PtH2Br2 (Cmmm)

PtH2Br2 was built from PtCl2Br2 (P2/m) by replacing Cl by H.

How was it computed?
We optimised the atoms and lattice with plane-wave rVV10 in our DFT code, keeping the symmetry. For comparison we relaxed it with r2SCAN+D3(BJ) (our DFT code).

Computing times, on virtual CPUs of a shared AMD EPYC server
Method | k-points | One run
rVV10 (our DFT code) | 7×10×7 | 38 s on 1 CPU
r2SCAN+D3(BJ) (our DFT code) | 7×10×7 | 22 s on 1 CPU
TASK (VASP) | 7×10×7 | not given
HSE06+D3(BJ) (our DFT code) | 7×10×7 | 50 s on 4 CPUs
RPA@r2SCAN (VASP) | n/a | not given
One run is the wall time to compute the 5-atom cell from scratch, at fixed geometry with those k-points, plus any analysis of its bands, orbitals and charges, which differs between methods. The RPA's time for a cell covers about twenty starts of its program, on the primitive cell and several k-meshes, which count as one run.

A machine-learned potential finds that this structure, once disturbed, distorts and gains at least 34 meV per atom. The formation energy's elemental references include the Br2 molecule. The density of states is a broadened average over interpolated bands, and can be 20% or more from the value at the Fermi level itself. The geometry comes from the rVV10 functional, which tends to make lattice constants too large, by up to about 3%.

What does the calculation predict?
Formation energy (eV/atom): rVV10 gives −0.040, r2SCAN+D3(BJ) gives −0.030
Volume per atom (Å³): rVV10 gives 18.28, r2SCAN+D3(BJ) gives 18.02
Bulk modulus (GPa): rVV10 gives 27, r2SCAN+D3(BJ) gives 24
Density of states at E_F (states/eV per atom): rVV10 gives 0.21, r2SCAN+D3(BJ) gives 0.14

It has no band gap in rVV10, and the states at the Fermi level are mainly Br p, H s and Pt d. Local-orbital LDA in the program SIESTA disagrees on the formation energy, giving −0.201 eV/atom.

What is known of its stability?
At 0 K, rVV10 finds no imaginary vibration at the zone centre, though local-orbital LDA in the program SIESTA finds almost no stiffness against one strain. The RPA's numerical error is about 5 meV per atom in a crystal with a clear gap and 15 in one without, or at times three times that, so it doesn't resolve smaller differences. In RPA@r2SCAN (VASP), at the rVV10 geometry and so with some strain energy, this crystal's formation energy from the elements is 0.129 eV/atom.

Where are the atoms?
The crystal is orthorhombic (Cmmm). Its primitive cell in JSON:
{"lattice_angstrom": [[4.9744, 0.0, 0.3001], [0.0, 3.6844, 0.0], [-0.0846, 0.0, 4.9829]], "species": ["H", "H", "Br", "Br", "Pt"], "fractional": [[0.2331, 0.0, 0.2331], [0.7669, 0.0, 0.7669], [0.2505, 0.5, 0.7495], [0.7495, 0.5, 0.2505], [0.0, 0.0, 0.0]]}